Relaxed structures: In3PAs2

Biaxial strain was applied to In3PAs2 in the (001) plane. Positive strain is tensile. The atoms and the rest of the lattice relaxed, so that the only stress is the imposed one.

In3PAs2 (I-4m2), -1.5% biaxial strain in the (001) plane, relaxed in PBEsol (VASP):
{"group": "I-4m2", "cell": {"a": 4.198, "c": 18.325}, "sites": [["As", "4e", 0, 0, 0.3352], ["In", "2d", 0, 0.5, 0.75], ["In", "4f", 0, 0.5, 0.0796], ["P", "2a", 0, 0, 0]]}

In3PAs2 (I-4m2), +1.5% biaxial strain in the (001) plane, relaxed in PBEsol (VASP):
{"group": "I-4m2", "cell": {"a": 4.326, "c": 17.709}, "sites": [["As", "4e", 0, 0, 0.3353], ["In", "2d", 0, 0.5, 0.75], ["In", "4f", 0, 0.5, 0.0795], ["P", "2a", 0, 0, 0]]}

In3PAs2 (I-4m2), +3% biaxial strain in the (001) plane, relaxed in PBEsol (VASP):
{"group": "I-4m2", "cell": {"a": 4.389, "c": 17.393}, "sites": [["As", "4e", 0, 0, 0.3353], ["In", "2d", 0, 0.5, 0.75], ["In", "4f", 0, 0.5, 0.0794], ["P", "2a", 0, 0, 0]]}

In3PAs2 (I-4m2), +3% biaxial strain in the (001) plane, other dimensions held, relaxed in PBEsol (VASP):
{"group": "I-4m2", "cell": {"a": 4.389, "c": 18.023}, "sites": [["As", "4e", 0, 0, 0.3353], ["In", "2d", 0, 0.5, 0.75], ["In", "4f", 0, 0.5, 0.0795], ["P", "2a", 0, 0, 0]]}
